Relaxed structures: W3CrB4

Films of W3CrB4 were cut with (010) or (100) faces. Each has the bulk's composition, and bare surfaces. Indices refer to the conventional cell of the ordered crystal (Imm2). On the tetragonal axes of the simpler crystal in which Cr and W aren't told apart, (010) is of the type {100} and (100) is of the type {100}. The in-plane lattice was held at the bulk's, and all atoms relaxed.

The (010) surface of W3CrB4 (Imm2), 7.7 Å film, spin-polarized, relaxed in r2SCAN (doubtful):
40
Lattice="3.0727 0.0004 0 -0.0024 16.6289 0 0 0 19.1547" pbc="T T F"
B 1.537 0.808 6.418
B 0 1.67 6.484
B 1.536 5.856 6.544
Cr 0 4.219 6.558
W 1.536 8.307 6.556
W -0.001 10.832 6.561
B -0.001 13.112 6.572
W 1.535 14.812 6.613
W 1.537 2.431 8.028
B 1.536 4.794 8.038
W 0 6.576 8.02
B -0.001 9.03 7.957
B 1.535 10.116 7.962
B -0.002 14.123 8.046
W -0.002 16.597 7.992
Cr 1.535 12.469 8.102
B 1.537 0.704 9.585
B 0 1.761 9.583
Cr 0 4.209 9.581
B 1.536 5.769 9.575
W 1.536 8.345 9.573
W -0.001 10.76 9.569
B -0.001 13.111 9.576
W 1.535 14.855 9.583
Cr 1.535 12.461 11.05
W 1.537 2.437 11.129
B 1.536 4.799 11.112
W 0 6.578 11.13
B -0.002 14.114 11.112
B -0.001 9.033 11.183
B 1.535 10.117 11.181
W -0.002 16.594 11.183
W 1.535 14.796 12.547
Cr 0 4.227 12.598
B 1.536 5.859 12.605
W 1.536 8.318 12.587
W -0.001 10.826 12.59
B -0.001 13.097 12.585
B 1.537 0.828 12.744
B 0 1.683 12.681

The (010) surface of W3CrB4 (Imm2), 7.7 Å film, spin-polarized, relaxed in PBEsol:
40
Lattice="3.0642 0.0006 0 -0.0015 16.5978 0 0 0 19.1547" pbc="T T F"
B 1.533 0.82 6.44
B 0 1.705 6.481
B 1.532 5.707 6.571
W 1.532 8.343 6.576
W -0.001 10.813 6.578
B -0.001 13.069 6.599
W 1.531 14.768 6.618
Cr 0 4.183 6.746
W 1.532 2.442 8.036
W 0 6.564 7.991
B 0 9.029 7.987
B 1.532 10.123 7.988
W -0.001 16.575 7.976
B 1.532 4.778 8.092
Cr 1.531 12.46 8.14
B -0.001 14.093 8.052
B 1.533 0.693 9.578
B 0 1.724 9.578
Cr 0 4.204 9.577
B 1.532 5.807 9.577
W 1.532 8.343 9.577
W -0.001 10.767 9.577
B -0.001 13.098 9.578
W 1.531 14.836 9.578
Cr 1.531 12.46 11.015
W 1.532 2.442 11.12
B 1.532 4.778 11.062
B -0.001 14.093 11.103
W 0 6.564 11.163
B 0 9.028 11.167
B 1.532 10.123 11.167
W -0.001 16.575 11.18
Cr 0 4.183 12.408
W 1.531 14.768 12.537
B 1.532 5.708 12.583
W 1.532 8.342 12.578
W -0.001 10.812 12.576
B -0.001 13.068 12.556
B 1.533 0.821 12.716
B 0 1.706 12.674
